Crystal record: Lu4Se3S3 (Pmc21)

This crystal was derived from La2S3 (Pnma) by replacing 50% of the S by Se in an ordered pattern, then replacing La by Lu.

We optimised the atoms and lattice with plane-wave HSE06 in our DFT code, keeping the symmetry. For comparison we relaxed it with r2SCAN (our DFT code).

Computing times, on virtual CPUs of a shared AMD EPYC server
Method | k-points | One run
HSE06 (our DFT code) | 3×5×1 | 89 s on 4 CPUs
HSE06 (VASP) | 2×4×1 | not given
r2SCAN (our DFT code) | 3×5×1 | 66 s on 2 CPUs
LAK (VASP) | 3×5×1 | not given
HISS (our DFT code) | 2×3×1 | 1.9 min on 2 CPUs
One run is the wall time to compute the 20-atom cell from scratch, at fixed geometry with those k-points, plus any analysis of its bands, orbitals and charges, which differs between methods. Semilocal runs correct the energies, forces and stresses of HSE06 (VASP) for a coarse k-mesh, and a single run's time leaves them out.

The formation energy's elemental references include the S8 molecule.

The crystal is orthorhombic (Pmc21). Its primitive cell in POSCAR format:
Lu4Se3S3
1.0
7.2859 0 0
0 3.8571 0
0 0 15.7785
S Se Lu
6 6 8
Direct
0.4996 0.25 0.9069
0.9996 0.25 0.5931
0.6511 0.25 0.2825
0.1511 0.25 0.2175
0.1179 0.75 0.9387
0.6179 0.75 0.5613
0.4881 0.75 0.1118
0.9881 0.75 0.3882
0.3574 0.75 0.7177
0.8574 0.75 0.7823
0.8747 0.25 0.0705
0.3747 0.25 0.4295
0.6687 0.25 0.6844
0.358 0.75 0.291
0.858 0.75 0.209
0.1687 0.25 0.8156
0.7606 0.25 0.4534
0.2238 0.75 0.5419
0.7238 0.75 0.9581
0.2606 0.25 0.0466

At 0 K, PBEsol in our DFT code finds no imaginary vibration at the zone centre.

Band gap (eV): HSE06 gives 1.43, r2SCAN gives 0.98
Formation energy (eV/atom): HSE06 gives −2.082, r2SCAN gives −2.135
Volume per atom (Å³): HSE06 gives 22.17, r2SCAN gives 22.03

In HSE06 the gap is indirect; the conduction edge is mainly Lu d. PBEsol in our DFT code disagrees on the band gap, giving 0.43 eV. Local-orbital vdW-DF-C09 in the program SIESTA disagrees on the band gap, giving 0.57 eV. TM in the program VASP has no result, as it failed a test of convergence.